Relaxed structures: HfZr2TiN4

Biaxial strain was applied to HfZr2TiN4 in the (001) plane. Positive strain is tensile. Indices refer to the conventional cell of the ordered crystal (Imm2). On the hexagonal axes of the simpler crystal in which Ti and Hf aren't told apart, (001) is of the type {10-10}. The atoms and the rest of the lattice relaxed, so that the only stress is the imposed one.

HfZr2TiN4 (Imm2), -0.75% biaxial strain in the (001) plane, relaxed in PBE (VASP):
{"group": "Imm2", "cell": {"a": 3.105, "b": 10.727, "c": 5.432}, "sites": [["Hf", "2a", 0, 0, 0.6678], ["N", "4d", 0, 0.1208, 0.0041], ["N", "4d", 0, 0.3782, 0.9966], ["Ti", "2b", 0, 0.5, 0.6643], ["Zr", "4d", 0, 0.2489, 0.3332]]}

HfZr2TiN4 (Imm2), +0.75% biaxial strain in the (001) plane, relaxed in PBE (VASP):
{"group": "Imm2", "cell": {"a": 3.152, "b": 10.889, "c": 5.388}, "sites": [["Hf", "2a", 0, 0, 0.3316], ["N", "4d", 0, 0.1209, 0.9968], ["N", "4d", 0, 0.3784, 0.0033], ["Ti", "2b", 0, 0.5, 0.3343], ["Zr", "4d", 0, 0.2489, 0.667]]}

HfZr2TiN4 (Imm2), +1.5% biaxial strain in the (001) plane, relaxed in PBE (VASP):
{"group": "Imm2", "cell": {"a": 3.176, "b": 10.97, "c": 5.367}, "sites": [["Hf", "2a", 0, 0, 0.6688], ["N", "4d", 0, 0.121, 0.0028], ["N", "4d", 0, 0.3785, 0.9967], ["Ti", "2b", 0, 0.5, 0.6667], ["Zr", "4d", 0, 0.2489, 0.3327]]}

HfZr2TiN4 (Imm2), +1.5% biaxial strain in the (001) plane, other dimensions held, relaxed in PBE (VASP):
{"group": "Imm2", "cell": {"a": 3.176, "b": 10.97, "c": 5.41}, "sites": [["Hf", "2a", 0, 0, 0.3311], ["N", "4d", 0, 0.1211, 0.9973], ["N", "4d", 0, 0.3784, 0.0028], ["Ti", "2b", 0, 0.5, 0.3339], ["Zr", "4d", 0, 0.2487, 0.6673]]}
